Crystal record: Mg4Tl3Ag (Im-3m)

This crystal was built from MgTl (Pm-3m) by replacing 25% of the Tl by Ag in an ordered pattern.

Method
PBEsol: plane-wave DFT (VASP), gave the structure
PET-OMAD-S: machine-learned potential, relaxed for itself

Computing times, on virtual CPUs of a shared server
Method | k-points | One run
PBEsol (VASP) | 8×8×8 | 67 s on 1 CPU
PET-OMAD-S | n/a | under 1 s on 1 CPU
One run is the wall time to compute the 8-atom cell from scratch, at fixed geometry with those k-points, plus any analysis of its bands, orbitals and charges, which differs between methods.

The density of states is a broadened average over interpolated bands, and can be 20% or more from the value at the Fermi level itself.

Structure
data_Mg4Tl3Ag
_symmetry_space_group_name_H-M 'Im-3m'
_symmetry_Int_Tables_number 229
_cell_length_a 7.048
_cell_length_b 7.048
_cell_length_c 7.048
_cell_angle_alpha 90
_cell_angle_beta 90
_cell_angle_gamma 90
loop_
_atom_site_label
_atom_site_fract_x
_atom_site_fract_y
_atom_site_fract_z
Mg1 0.25 0.25 0.25
Ag1 0 0 0
Tl1 0 0 0.5

Properties
Property | PBEsol | PET-OMAD-S
Formation energy (eV/atom) | −0.082 | −0.082
Volume per atom (Å³) | 21.88 | 21.97
Bulk modulus (GPa) | 46 | 45
Density of states within 0.4 eV of E_F (states/eV per atom) | 0.35 | n/a
Shear modulus (GPa) | 7 | 12

It has no band gap in PBEsol.

Stability
At 0 K, PBEsol finds a vibration that is very soft or unstable. Its PBEsol energy of mixing from MgTl and MgAg in the Pm-3m structure is +46 meV/atom.